Computed properties of Mn2P (I4/mcm)

Mn2P was built from Mn2B (I4/mcm) by replacing B by P.

Method
Our DFT code relaxed the cell in r2SCAN, with our DFT code's soft PAW datasets, plane waves to 500 eV, Gaussian smearing of 0.1 eV. A copy was also relaxed with the hybrid HSE06 (our DFT code) and PBEsol (our DFT code).

Computing times, on virtual CPUs of a shared AMD EPYC server
Method | k-points | One run
r2SCAN (our DFT code) | 11×11×11 | 43 s on 1 CPU
r2SCAN (VASP) | 11×11×11 | not given
PBEsol (our DFT code) | 11×11×11 | 31 s on 1 CPU
rSCAN (VASP) | 11×11×11 | not given
HSE06 (our DFT code) | 9×9×9 | 31 s on 6 CPUs
PBEsol+DMFT (w2dynamics) | 16×16×16 | not given
One run is the wall time to compute the 6-atom cell from scratch, at fixed geometry with those k-points, plus any analysis of its bands, orbitals and charges, which differs between methods. DMFT's k-points and times are for primitive cells, which can have fewer atoms, and one run covers its bands and all the iterations of its loop.

The properties listed below are for a state with no moment on Mn. The formation energy's elemental references include antiferromagnetic fcc Mn and orthorhombic P. HSE06 tends to make a metal's bands too wide and its moments too large, so a GGA is often nearer to measurement. The density of states is a broadened average over interpolated bands, and can be 20% or more from the value at the Fermi level itself.

Properties
Formation energy (eV/atom): r2SCAN gives −0.024, PBEsol gives −0.416
Volume per atom (Å³): r2SCAN gives 10.58, HSE06 gives 10.36, PBEsol gives 10.51
Bulk modulus (GPa): PBEsol gives 267
Density of states at E_F (states/eV per atom): r2SCAN gives 1.05, HSE06 gives 0.64, PBEsol gives 1.19

It has no band gap in r2SCAN, and the states at the Fermi level are mainly Mn d. It has none in HSE06 either. The machine-learned potential PET-OMat-S disagrees on the bulk modulus, giving 124 GPa. Local-orbital BLYP in the program SIESTA disagrees on the volume per atom, giving 11.54 Å³. mBEEF in the program VASP has no result, as its relaxation didn't settle in 14 steps. Dynamical mean-field theory (PBEsol+DMFT in w2dynamics; U = 6 eV and J = 0.76 eV on Mn d; a static U of 2 eV on P p) describes the paramagnet at 600 K. Such results depend on U and J, and some true Mott insulators stay metals. The paramagnet is a Fermi liquid. It has a mass enhancement of 1.9 and unscreened d moments of up to 0.7 μB.

Experiment
A sample of this composition has been made, with a cell that fits P-62m (Rundqvist, 1961).

Stability
At 0 K, r2SCAN finds no imaginary vibration at the zone centre, though HSE06 finds it unstable, with imaginary vibration at the zone centre (down to 512i cm⁻¹).

Structure
data_Mn2P
_symmetry_space_group_name_H-M 'I4/mcm'
_symmetry_Int_Tables_number 140
_cell_length_a 5.139
_cell_length_b 5.139
_cell_length_c 4.807
_cell_angle_alpha 90
_cell_angle_beta 90
_cell_angle_gamma 90
loop_
_atom_site_label
_atom_site_fract_x
_atom_site_fract_y
_atom_site_fract_z
P1 0 0 0.25
Mn1 0.3349 0.1651 0